Relaxed structures: CoVO4

In CoVO4, one O atom in 24 (2-fold site) was replaced by As or Se. All runs used one cell of 36 atoms, in which the atoms and the lattice relaxed.

CoVO4 (Cmcm), relaxed in PBEsol:
{"group": "Cmcm", "cell": {"a": 5.403, "b": 8.136, "c": 5.746}, "sites": [["Co", "4a", 0, 0, 0], ["O", "8f", 0, 0.2257, 0.5249], ["O", "8g", 0.2284, 0.0169, 0.25], ["V", "4c", 0, 0.3521, 0.75]]}

As substituting for O (2-fold site) in CoVO4 (Cmcm), 1 in 24, spin-polarized, relaxed in PBEsol:
36
Lattice="2.7747 -4.1197 5.8878 2.754 4.2698 6.006 -5.4351 0.0976 5.9057" pbc="T T T"
Co -0.044 0.046 2.901
O 1.259 -0.063 4.201
O -1.248 -0.178 4.339
O -0.058 1.889 5.806
Co 0.118 -0.009 5.885
Co 2.721 4.23 5.956
O 0.147 -1.905 6.118
O 2.791 2.404 6.182
O 1.548 -3.988 7.312
O -4.268 0.33 7.331
V 0.112 -2.951 7.38
O 1.44 0.283 7.389
V -2.82 1.362 7.418
V 2.861 1.37 7.471
O -1.467 0.076 7.571
As -2.122 -1.488 8.431
O 2.838 2.443 8.749
O -0.328 -1.851 8.773
O -2.78 2.211 8.813
Co 0.23 0.231 8.919
O 2.625 -2.201 9.028
O 0.021 2.109 9.071
V 2.704 -1.21 10.406
V 0.047 3.081 10.408
O -1.457 4.109 10.446
O 4.17 -0.171 10.495
O 1.261 -0.112 10.455
V -2.745 -0.723 10.755
O -1.327 0.218 10.817
O -2.671 -2.276 11.351
O 0.202 2.057 11.733
Co 0.126 0.212 11.945
O 0.02 -1.637 12.086
O 1.511 0.265 13.201
O -1.035 0.482 13.432
Co 0.01 -0.039 14.924

Se substituting for O (2-fold site) in CoVO4 (Cmcm), 1 in 24, relaxed in PBEsol:
36
Lattice="2.7145 -4.0921 5.7315 2.7146 4.1823 5.7949 -5.4385 0.0455 5.7677" pbc="T T T"
Co -0.036 0.035 2.893
O -1.275 -0.111 4.331
O 1.188 -0.033 4.364
O -0.025 1.892 5.636
Co -0.033 0.059 5.78
Co 2.706 4.144 5.787
O -0.007 -1.792 5.924
O 2.709 2.308 5.963
O 1.467 -3.928 7.158
V 0.015 -2.847 7.197
O -4.228 0.207 7.206
O -1.243 0.212 7.234
O 1.242 0.218 7.197
V -2.733 1.262 7.208
V 2.707 1.283 7.253
Se -2.719 -1.94 8.397
O 0.033 -1.786 8.487
O -2.732 2.202 8.547
O 2.678 2.357 8.53
Co 0.026 0.077 8.664
O 2.68 -2.215 8.775
O 0.024 1.921 8.802
V 2.71 -1.177 10.069
O 1.27 -0.071 10.093
O 4.192 -0.133 10.063
O -1.191 0.006 10.133
V -0.002 2.963 10.09
O -1.492 4.002 10.11
V -2.723 -0.922 10.344
O -2.732 -2.282 11.268
O 0.028 1.92 11.374
Co 0.034 0.083 11.541
O 0.002 -1.756 11.675
O -1.269 0.196 12.954
O 1.285 0.194 12.985
Co -0.005 0.01 14.406

Se substituting for O (2-fold site) in CoVO4 (Cmcm), 1 in 24, relaxed in r2SCAN:
36
Lattice="2.7317 -4.0951 5.7447 2.7335 4.1823 5.8054 -5.4769 0.0424 5.7806" pbc="T T T"
Co -0.03 0.035 2.9
O -1.29 -0.116 4.335
O 1.201 -0.036 4.379
O -0.026 1.917 5.655
Co -0.035 0.061 5.79
Co 2.726 4.148 5.8
O -0.009 -1.819 5.926
O 2.73 2.282 5.966
O 1.472 -3.929 7.179
V 0.017 -2.858 7.207
O -4.25 0.215 7.216
O -1.259 0.224 7.241
O 1.254 0.219 7.212
V -2.753 1.256 7.22
V 2.72 1.273 7.264
Se -2.74 -1.944 8.439
O 0.041 -1.816 8.503
O 2.687 2.327 8.548
O -2.751 2.178 8.569
Co 0.019 0.076 8.68
O 2.709 -2.195 8.79
O 0.015 1.944 8.811
V 2.727 -1.174 10.092
O 1.282 -0.079 10.108
O 4.211 -0.142 10.091
V -0.003 2.968 10.108
O -1.496 3.993 10.134
O -1.205 0.003 10.158
V -2.742 -0.928 10.365
O -2.756 -2.251 11.337
O 0.029 1.941 11.399
Co 0.033 0.08 11.561
O -0.002 -1.779 11.693
O -1.293 0.192 12.978
O 1.307 0.191 13.006
Co -0.008 -0.005 14.435
